Crystal record: Ta2GeC (R3m)

This crystal was built from Hf2GaC (R3m) by replacing Ga by In, then replacing Hf by Ta, then replacing In by Ge.

How was it computed?
Our DFT code relaxed the cell in r2SCAN, with our DFT code's soft PAW datasets, plane waves to 500 eV, Gaussian smearing of 0.1 eV. A copy was also relaxed with the hybrid HSE06 (our DFT code), the machine-learned potential PET-OMat-S and mBEEF (VASP).

Computing times, on virtual CPUs of a shared Intel Xeon server
Method | k-points | One run
r2SCAN (our DFT code) | 14×14×14 | 2.8 min on 2 CPUs
r2SCAN+rVV10 (our DFT code) | 14×14×14 | 3.4 min on 1 CPU
mBEEF (VASP) | 14×14×14 | not given
HSE06 (our DFT code) | 11×11×11 | 2 min on 6 CPUs
PET-OMat-S | n/a | under 1 s on 1 CPU
One run is the wall time to compute the 4-atom cell from scratch, at fixed geometry with those k-points, plus any analysis of its bands, orbitals and charges, which differs between methods.

The formation energy's elemental references include diamond-cubic C. The Fermi velocity is from interpolated bands, which at times puts it 10 to 20% too low. HSE06 tends to make a metal's bands too wide and its moments too large, so a GGA is often nearer to measurement. mBEEF is a meta-GGA that was fitted to molecules, solids and adsorption together. The density of states is a broadened average over interpolated bands, and can be 20% or more from the value at the Fermi level itself.

Where are the atoms?
The crystal is trigonal, R3m (No. 160, hexagonal axes), with a = 3.227 Å, c = 18.743 Å. Its sites are C 3a (0, 0, 0.6100); Ge 3a (0, 0, 0.4412); Ta 3a (0, 0, 0.0046), 3a (0, 0, 0.2119).

What does the calculation predict?
Property | r2SCAN | HSE06 | PET-OMat-S | mBEEF
Formation energy (eV/atom) | −0.529 | −0.574 | −0.494 | −0.450
Volume per atom (Å³) | 14.09 | 14.01 | 14.23 | 13.72
Bulk modulus (GPa) | n/a | n/a | 212 | n/a
Density of states at E_F (states/eV per atom) | 0.27 | 0.21 | n/a | 0.30
Highest phonon at Γ (cm⁻¹) | 621 | 647 | 624 | n/a
Mean Fermi velocity (10⁵ m/s) | 6.2 | 7.4 | n/a | 6.2

It has no band gap in r2SCAN, and the states at the Fermi level are mainly Ta d. It has none in HSE06 either.

What is known of its stability?
At 0 K, r2SCAN finds no imaginary vibration at the zone centre.